Relaxed structures: CdSnAs2

A uniaxial stress strained CdSnAs2 along [100]. Positive strain is tensile. The atoms and the rest of the lattice relaxed, so that the only stress is the imposed one.

CdSnAs2 (I-42d), relaxed in optPBE-vdW (VASP):
{"group": "I-42d", "cell": {"a": 6.248, "c": 12.254}, "sites": [["As", "8d", 0.2468, 0.75, 0.625], ["Cd", "4a", 0, 0, 0], ["Sn", "4b", 0, 0, 0.5]]}

CdSnAs2 (I-42d), -1% uniaxial strain along [100], relaxed in r2SCAN (VASP):
{"group": "I2_12_12_1", "cell": {"a": 6.083, "b": 6.168, "c": 12.077}, "sites": [["As", "4a", 0.2464, 0, 0.25], ["As", "4b", 0.25, 0.4947, 0], ["Cd", "4c", 0, 0.25, 0.6245], ["Sn", "4c", 0, 0.25, 0.1253]]}

CdSnAs2 (I-42d), -1% uniaxial strain along [100], relaxed in PBEsol (VASP):
{"group": "I2_12_12_1", "cell": {"a": 6.048, "b": 6.132, "c": 12.059}, "sites": [["As", "4a", 0.2497, 0, 0.25], ["As", "4b", 0.25, 0.4979, 0], ["Cd", "4c", 0, 0.25, 0.6246], ["Sn", "4c", 0, 0.25, 0.1253]]}

CdSnAs2 (I-42d), -1% uniaxial strain along [100], relaxed in optPBE-vdW (VASP):
{"group": "I2_12_12_1", "cell": {"a": 6.185, "b": 6.27, "c": 12.301}, "sites": [["As", "4a", 0.248, 0, 0.25], ["As", "4b", 0.25, 0.4961, 0], ["Cd", "4c", 0, 0.25, 0.6245], ["Sn", "4c", 0, 0.25, 0.1253]]}

CdSnAs2 (I-42d), +1% uniaxial strain along [100], relaxed in r2SCAN (VASP):
{"group": "I2_12_12_1", "cell": {"a": 6.125, "b": 6.206, "c": 11.985}, "sites": [["As", "4a", 0.2459, 0.5, 0.25], ["As", "4b", 0.25, 0.0058, 0], ["Cd", "4c", 0, 0.25, 0.6245], ["Sn", "4c", 0, 0.25, 0.1253]]}

CdSnAs2 (I-42d), +1% uniaxial strain along [100], relaxed in PBEsol (VASP):
{"group": "I2_12_12_1", "cell": {"a": 6.087, "b": 6.17, "c": 11.966}, "sites": [["As", "4a", 0.2492, 0.5, 0.25], ["As", "4b", 0.25, 0.0025, 0], ["Cd", "4c", 0, 0.25, 0.6245], ["Sn", "4c", 0, 0.25, 0.1253]]}

CdSnAs2 (I-42d), +1% uniaxial strain along [100], relaxed in optPBE-vdW (VASP):
{"group": "I2_12_12_1", "cell": {"a": 6.226, "b": 6.31, "c": 12.208}, "sites": [["As", "4a", 0.2475, 0.5, 0.25], ["As", "4b", 0.25, 0.0043, 0], ["Cd", "4c", 0, 0.25, 0.6245], ["Sn", "4c", 0, 0.25, 0.1253]]}

CdSnAs2 (I-42d), +2% uniaxial strain along [100], relaxed in r2SCAN (VASP):
{"group": "I2_12_12_1", "cell": {"a": 6.105, "b": 6.268, "c": 11.94}, "sites": [["As", "4a", 0.2465, 0.5, 0.25], ["As", "4b", 0.25, 0.0068, 0], ["Cd", "4c", 0, 0.25, 0.624], ["Sn", "4c", 0, 0.25, 0.1257]]}

CdSnAs2 (I-42d), +2% uniaxial strain along [100], relaxed in PBEsol (VASP):
{"group": "I2_12_12_1", "cell": {"a": 6.066, "b": 6.232, "c": 11.921}, "sites": [["As", "4a", 0.2499, 0.5, 0.25], ["As", "4b", 0.25, 0.0036, 0], ["Cd", "4c", 0, 0.25, 0.624], ["Sn", "4c", 0, 0.25, 0.1257]]}

CdSnAs2 (I-42d), +2% uniaxial strain along [100], relaxed in optPBE-vdW (VASP):
{"group": "I2_12_12_1", "cell": {"a": 6.204, "b": 6.373, "c": 12.164}, "sites": [["As", "4a", 0.2481, 0.5, 0.25], ["As", "4b", 0.25, 0.0055, 0], ["Cd", "4c", 0, 0.25, 0.624], ["Sn", "4c", 0, 0.25, 0.1257]]}

CdSnAs2 (I-42d), +2% uniaxial strain along [100], other dimensions held, relaxed in r2SCAN (VASP):
{"group": "I2_12_12_1", "cell": {"a": 6.145, "b": 6.268, "c": 12.033}, "sites": [["As", "4a", 0.2458, 0.5, 0.25], ["As", "4b", 0.25, 0.0067, 0], ["Cd", "4c", 0, 0.25, 0.6243], ["Sn", "4c", 0, 0.25, 0.1255]]}

CdSnAs2 (I-42d), +2% uniaxial strain along [100], other dimensions held, relaxed in PBEsol (VASP):
{"group": "I2_12_12_1", "cell": {"a": 6.109, "b": 6.232, "c": 12.012}, "sites": [["As", "4a", 0.2491, 0.5, 0.25], ["As", "4b", 0.25, 0.0034, 0], ["Cd", "4c", 0, 0.25, 0.6243], ["Sn", "4c", 0, 0.25, 0.1254]]}

CdSnAs2 (I-42d), +2% uniaxial strain along [100], other dimensions held, relaxed in optPBE-vdW (VASP):
{"group": "I2_12_12_1", "cell": {"a": 6.248, "b": 6.373, "c": 12.254}, "sites": [["As", "4a", 0.2474, 0.5, 0.25], ["As", "4b", 0.25, 0.0052, 0], ["Cd", "4c", 0, 0.25, 0.6243], ["Sn", "4c", 0, 0.25, 0.1255]]}
